Relaxed structures: NaBa3N

In NaBa3N, one N atom in 6 was replaced by C or O. All runs used one cell of 30 atoms, in which the atoms and the lattice relaxed.

C substituting for N in NaBa3N (P63/mmc), 1 in 6, relaxed in r2SCAN (VASP):
{"group": "R-3", "cell": {"a": 14.769, "c": 20.983}, "sites": [["Ba", "18f", 0.0001, 0.1418, 0.4173], ["Ba", "18f", 0.0001, 0.1429, 0.0859], ["Ba", "18f", 0.0004, 0.8588, 0.2515], ["C", "3a", 0, 0, 0], ["N", "3b", 0, 0, 0.5], ["N", "6c", 0, 0, 0.1706], ["N", "6c", 0, 0, 0.3352], ["Na", "18f", 0, 0.3337, 0.9165]]}

C substituting for N in NaBa3N (P63/mmc), 1 in 6, relaxed in PBEsol (Quantum ESPRESSO):
{"group": "R-3", "cell": {"a": 14.454, "c": 20.651}, "sites": [["Ba", "18f", 0.0001, 0.8565, 0.2515], ["Ba", "18f", 0.0004, 0.1449, 0.0859], ["Ba", "18f", 0.0005, 0.8564, 0.5827], ["C", "3a", 0, 0, 0], ["N", "3b", 0, 0, 0.5], ["N", "6c", 0, 0, 0.1701], ["N", "6c", 0, 0, 0.335], ["Na", "18f", 0.0003, 0.3343, 0.9164]]}

O substituting for N in NaBa3N (P63/mmc), 1 in 6, relaxed in r2SCAN (VASP):
{"group": "R-3", "cell": {"a": 14.729, "c": 20.718}, "sites": [["Ba", "18f", 0.0002, 0.8571, 0.2496], ["Ba", "18f", 0.0004, 0.1427, 0.4164], ["Ba", "18f", 0.0005, 0.8561, 0.9158], ["N", "3b", 0, 0, 0.5], ["N", "6c", 0, 0, 0.1631], ["N", "6c", 0, 0, 0.332], ["Na", "18f", 0, 0.3321, 0.9172], ["O", "3a", 0, 0, 0]]}

O substituting for N in NaBa3N (P63/mmc), 1 in 6, relaxed in PBEsol (Quantum ESPRESSO):
{"group": "R-3", "cell": {"a": 14.45, "c": 20.394}, "sites": [["Ba", "18f", 0.0002, 0.8555, 0.2492], ["Ba", "18f", 0.0004, 0.8543, 0.9162], ["Ba", "18f", 0.0006, 0.1444, 0.4163], ["N", "3b", 0, 0, 0.5], ["N", "6c", 0, 0, 0.1635], ["N", "6c", 0, 0, 0.3321], ["Na", "18f", 0.0002, 0.3321, 0.9167], ["O", "3a", 0, 0, 0]]}
